Relaxed structures: ZrSnS4

In ZrSnS4, every Zr atom was replaced by Ti or Hf. Each began in the structure of ZrSnS4, and the atoms and the lattice relaxed within its symmetry.

TiSnS4 (P3m1), held on the lattice of ZrSnS4, relaxed in r2SCAN+D3(BJ) (VASP):
{"group": "P3m1", "cell": {"a": 3.664, "c": 11.852}, "sites": [["S", "1a", 0, 0, 0.2533], ["S", "1b", "1/3", "2/3", 0.5003], ["S", "1b", "1/3", "2/3", 0.983], ["S", "1c", "2/3", "1/3", 0.7636], ["Sn", "1c", "2/3", "1/3", 0.3767], ["Ti", "1a", 0, 0, 0.8732]]}

TiSnS4 (P3m1), held on the lattice of ZrSnS4, relaxed in PBE+D3(BJ) (VASP):
{"group": "P3m1", "cell": {"a": 3.65, "c": 11.625}, "sites": [["S", "1a", 0, 0, 0.249], ["S", "1b", "1/3", "2/3", 0.5052], ["S", "1b", "1/3", "2/3", 0.9856], ["S", "1c", "2/3", "1/3", 0.7604], ["Sn", "1c", "2/3", "1/3", 0.377], ["Ti", "1a", 0, 0, 0.8728]]}
